Crystal record: HfSc2Ru3 (P4/mmm)

HfSc2Ru3 was modelled from HfZr2Ru3 (P4/mmm) by replacing Zr by Sc.

Method
The geometry is from r2SCAN (our DFT code, 500 eV cutoff) under symmetry constraints. Values from PBEsol (our DFT code) follow a separate relaxation.

Computing times, on virtual CPUs of a shared AMD EPYC server
Method | k-points | One run
r2SCAN (our DFT code) | 12×12×4 | 59 s on 1 CPU
PBEsol (our DFT code) | 12×12×4 | 35 s on 1 CPU
MS2 (GPAW) | 12×12×4 | not given
MS1 (VASP) | 12×12×4 | not given
HSE06 (our DFT code) | 10×10×3 | 58 s on 4 CPUs
HISS (our DFT code) | 10×10×3 | 46 s on 4 CPUs
One run is the wall time to compute the 6-atom cell from scratch, at fixed geometry with those k-points, plus any analysis of its bands, orbitals and charges, which differs between methods.

The plasma energy is the unscreened one, from the bands' slopes on the Fermi surface, which was sampled on a fine grid of its own, and not on the k-mesh. It is not the plasmon's energy, which is shifted by transitions between bands. Among metals that have been measured, Drude fits to optical data mostly come within 10% of such values for simple and noble metals. They are up to about 40% lower for transition metals and their compounds, and lower still for strongly correlated ones. The mean over directions is a root mean square. Spin-orbit coupling can matter with Hf: in tests on metals with 5d elements, it lowered the plasma energy by 5% typically and 17% at most. The resistivity is only the part that phonons cause in a perfect, ordered crystal, by the Boltzmann equation with harmonic phonons and no thermal expansion. In tests, half of 74 compounds measured 1.1 to 2 times r2SCAN's value, or 1.2 to 2.1 times PBEsol's, in part from their defects. A quarter measured more, carbides often several times as much, and a few about a third less than was computed. Spin-orbit coupling is left out, and can matter with Hf: in tests with Ta, W, Re, Ir and Pt, leaving it out put the resistivity 4 to 36% low. The mean over directions is the inverse of the mean conductivity, and is near a polycrystal's value.

Structure
data_HfSc2Ru3
_symmetry_space_group_name_H-M 'P4/mmm'
_symmetry_Int_Tables_number 123
_cell_length_a 3.206
_cell_length_b 3.206
_cell_length_c 9.611
_cell_angle_alpha 90
_cell_angle_beta 90
_cell_angle_gamma 90
loop_
_atom_site_label
_atom_site_fract_x
_atom_site_fract_y
_atom_site_fract_z
Sc1 0 0 0.3357
Ru1 0.5 0.5 0.5
Ru2 0.5 0.5 0.1637
Hf1 0 0 0

Stability
At 0 K, r2SCAN finds no imaginary vibration in a supercell of 192 atoms.

Properties
Property | r2SCAN | PBEsol
Formation energy (eV/atom) | −0.708 | −0.616
Volume per atom (Å³) | 16.46 | 16.09
Resistivity from phonons at 300 K (mean over directions), in μΩ cm | 5.54 | 5.91
Drude plasma energy (mean over directions), in eV | 6.52 | 6.51

It has no band gap in r2SCAN. It has none in HSE06 or HISS either.